Crystal record: Lu6Se5 (C2/m)

This crystal was modelled from Sc6Se5 (C2/m) by replacing Sc by Lu.

We optimised the atoms and lattice with plane-wave PBEsol, keeping the symmetry. For comparison we relaxed it with the hybrid HSE06 and the machine-learned potential PET-MAD-S 1.6.

Computing times, on virtual CPUs of a shared Intel Xeon server
Method | k-points | One run
PBEsol | 6×6×5 | 3.3 min on 1 CPU
r2SCAN | 6×6×5 | 1.7 min on 2 CPUs
HSE06 | 6×6×5 | 86 s on 12 CPUs
PET-MAD-S 1.6 | n/a | under 1 s on 1 CPU
One run is the wall time to compute the 11-atom cell from scratch, at fixed geometry with those k-points, plus any analysis of its bands, orbitals and charges, which differs between methods.

HSE06 tends to make a metal's bands too wide and its moments too large, so a GGA is often nearer to measurement. The density of states is a broadened average over interpolated bands, and can be 20% or more from the value at the Fermi level itself.

The crystal is monoclinic (C2/m). Its primitive cell in POSCAR format:
Lu6Se5
1.0
3.364 -5.8186 -0.013
3.364 5.8186 -0.013
-2.2744 0 6.3205
Lu Se
6 5
Direct
0.2652 0.2652 0.7524
0.7348 0.7348 0.2476
0.8926 0.5737 0.7339
0.1074 0.4263 0.2661
0.4263 0.1074 0.2661
0.5737 0.8926 0.7339
0 0 0
0.6785 0.3215 0
0.3215 0.6785 0
0.8377 0.1623 0.5
0.1623 0.8377 0.5

Property | Method and value
Formation energy (eV/atom) | PBEsol gives −1.454, HSE06 gives −1.564, PET-MAD-S 1.6 gives −1.707
Volume per atom (Å³) | PBEsol gives 22.46, HSE06 gives 23.47, PET-MAD-S 1.6 gives 23.35
Bulk modulus (GPa) | PBEsol gives 84, PET-MAD-S 1.6 gives 79
Density of states within 0.4 eV of E_F (states/eV per atom) | PBEsol gives 0.52, HSE06 gives 0.45
Shear modulus (GPa) | PBEsol gives 37, PET-MAD-S 1.6 gives 48
Debye temperature from elasticity (K) | PBEsol gives 230, PET-MAD-S 1.6 gives 262

It has no band gap in PBEsol, and the states at the Fermi level are mainly Lu d. It has none in HSE06 either.

At 0 K, PBEsol finds no imaginary vibration at the zone centre.